Relaxed structures: Sn2S3Se

In Sn2S3Se, one S atom in 12 (site 3 of 3) was replaced by P, Cl or As. All runs used one cell of 24 atoms, in which the atoms and the lattice relaxed.

P substituting for S (site 3 of 3) in Sn2S3Se (P3m1), 1 in 12, spin-polarized, relaxed in PBE+D3(BJ) (VASP):
{"group": "P3m1", "cell": {"a": 7.392, "c": 11.833}, "sites": [["P", "1a", 0, 0, 0.4842], ["S", "1a", 0, 0, 0.0051], ["S", "1c", "2/3", "1/3", 0.2534], ["S", "3d", 0.0004, 0.5002, 0.0054], ["S", "3d", 0.1664, 0.3328, 0.2541], ["S", "3d", 0.501, 0.002, 0.4912], ["Se", "1b", "1/3", "2/3", 0.7505], ["Se", "3d", 0.3404, 0.1702, 0.7599], ["Sn", "1b", "1/3", "2/3", 0.1303], ["Sn", "1c", "2/3", "1/3", 0.6148], ["Sn", "3d", 0.163, 0.326, 0.6134], ["Sn", "3d", 0.3335, 0.1667, 0.1299]]}

Cl substituting for S (site 3 of 3) in Sn2S3Se (P3m1), 1 in 12, relaxed in PBE+D3(BJ) (VASP):
{"group": "P3m1", "cell": {"a": 7.46, "c": 11.772}, "sites": [["Cl", "1a", 0, 0, 0.4846], ["S", "1a", 0, 0, 0.004], ["S", "1c", "2/3", "1/3", 0.2527], ["S", "3d", 0.0043, 0.5021, 0.4909], ["S", "3d", 0.1672, 0.3345, 0.2516], ["S", "3d", 0.5004, 0.0008, 0.0037], ["Se", "1b", "1/3", "2/3", 0.7664], ["Se", "3d", 0.3323, 0.1662, 0.7529], ["Sn", "1b", "1/3", "2/3", 0.1277], ["Sn", "1c", "2/3", "1/3", 0.6127], ["Sn", "3d", 0.1738, 0.3477, 0.623], ["Sn", "3d", 0.3331, 0.1665, 0.1286]]}

As substituting for S (site 3 of 3) in Sn2S3Se (P3m1), 1 in 12, spin-polarized, relaxed in PBE+D3(BJ) (VASP):
{"group": "P3m1", "cell": {"a": 7.413, "c": 11.831}, "sites": [["As", "1a", 0, 0, 0.4718], ["S", "1a", 0, 0, 0.0051], ["S", "1c", "2/3", "1/3", 0.253], ["S", "3d", 0.167, 0.334, 0.2531], ["S", "3d", 0.5004, 0.0008, 0.0046], ["S", "3d", 0.5007, 0.0014, 0.493], ["Se", "1b", "1/3", "2/3", 0.7527], ["Se", "3d", 0.339, 0.1695, 0.7599], ["Sn", "1b", "1/3", "2/3", 0.1281], ["Sn", "1c", "2/3", "1/3", 0.6167], ["Sn", "3d", 0.164, 0.328, 0.6176], ["Sn", "3d", 0.3336, 0.1668, 0.1294]]}
